Orthorhombic SnHgSTe from first principles

This crystal was derived from SnZnSTe (Pmn21; itself made from InS by substitution) by replacing Zn by Hg.

Structure relaxed by rev-vdW-DF2 in the program VASP.

Computing times, on virtual CPUs of a shared server
Method | k-points | One run
rev-vdW-DF2 (VASP) | 10×4×8 | 2.9 min on 4 CPUs
One run is the wall time to compute the 8-atom cell from scratch, at fixed geometry with those k-points, plus any analysis of its bands, orbitals and charges, which differs between methods.

A machine-learned potential finds that this structure, once disturbed, distorts and gains at least 78 meV per atom. The density of states is a broadened average over interpolated bands, and can be 20% or more from the value at the Fermi level itself. The formation energy's elemental references include the S8 molecule.

{"space_group": "Pmn21 (No. 31)", "abc_angstrom": [4.259, 11.815, 4.884], "angles": [90, 90, 90], "sites": [["S", "2a", 0, 0.3707, 0.6608], ["Hg", "2a", 0, 0.546, 0.9562], ["Sn", "2a", 0, 0.8786, 0.1648], ["Te", "2a", 0, 0.1272, 0.2182]]}

Property | rev-vdW-DF2
Formation energy (eV/atom) | −0.134
Volume per atom (Å³) | 30.72
Density of states at E_F (states/eV per atom) | 0.11

It has no band gap in rev-vdW-DF2.